Pt8Pd (I4/mmm)

The starting structure is a calculated one from the Alexandria database (agm003300048).

r2SCAN: meta-GGA DFT (our DFT code), gave the structure
HSE06: hybrid DFT (our DFT code), at the r2SCAN geometry
PBEsol: plane-wave DFT (our DFT code), relaxed for itself
PET-MAD-S 1.6: machine-learned potential, relaxed for itself

Computing times, on virtual CPUs of a shared AMD EPYC server
Method | k-points | One run
r2SCAN (our DFT code) | 9×9×9 | 1.7 min on 1 CPU
r2SCAN (VASP) | 9×9×9 | not given
PBEsol (our DFT code) | 9×9×9 | 58 s on 1 CPU
r2SCAN+SOC (our DFT code) | 9×9×9 | 87 s on 4 CPUs
HSE06 (our DFT code) | 9×9×9 | 89 s on 16 CPUs
HSEsol (our DFT code) | 9×9×9 | 66 s on 16 CPUs
PET-MAD-S 1.6 | n/a | under 1 s on 1 CPU
One run is the wall time to compute the 9-atom cell from scratch, at fixed geometry with those k-points, plus any analysis of its bands, orbitals and charges, which differs between methods.

HSE06 tends to make a metal's bands too wide and its moments too large, so a GGA is often nearer to measurement. The density of states is a broadened average over interpolated bands, and can be 20% or more from the value at the Fermi level itself.

Property | r2SCAN | HSE06 | PBEsol | PET-MAD-S 1.6
Formation energy (eV/atom) | −0.012 | n/a | −0.012 | −0.015
Volume per atom (Å³) | 15.23 | n/a | 14.97 | 15.36
Bulk modulus (GPa) | n/a | n/a | 280 | 210
Density of states at E_F (states/eV per atom) | 1.76 | 1.37 | 1.81 | n/a
Shear modulus (GPa) | n/a | n/a | 66 | 31
Debye temperature from elasticity (K) | n/a | n/a | 245 | 170
Highest phonon at Γ (cm⁻¹) | n/a | n/a | 191 | 170

It has no band gap in r2SCAN, and the states at the Fermi level are mainly Pt d. It has none in HSE06 or HSEsol either.

At 0 K, PBEsol finds no imaginary vibration at the zone centre.

data_Pt8Pd
_symmetry_space_group_name_H-M 'I4/mmm'
_symmetry_Int_Tables_number 139
_cell_length_a 8.345
_cell_length_b 8.345
_cell_length_c 3.937
_cell_angle_alpha 90
_cell_angle_beta 90
_cell_angle_gamma 90
loop_
_atom_site_label
_atom_site_fract_x
_atom_site_fract_y
_atom_site_fract_z
Pd1 0 0 0
Pt1 0.3337 0.3337 0
Pt2 0 0.3327 0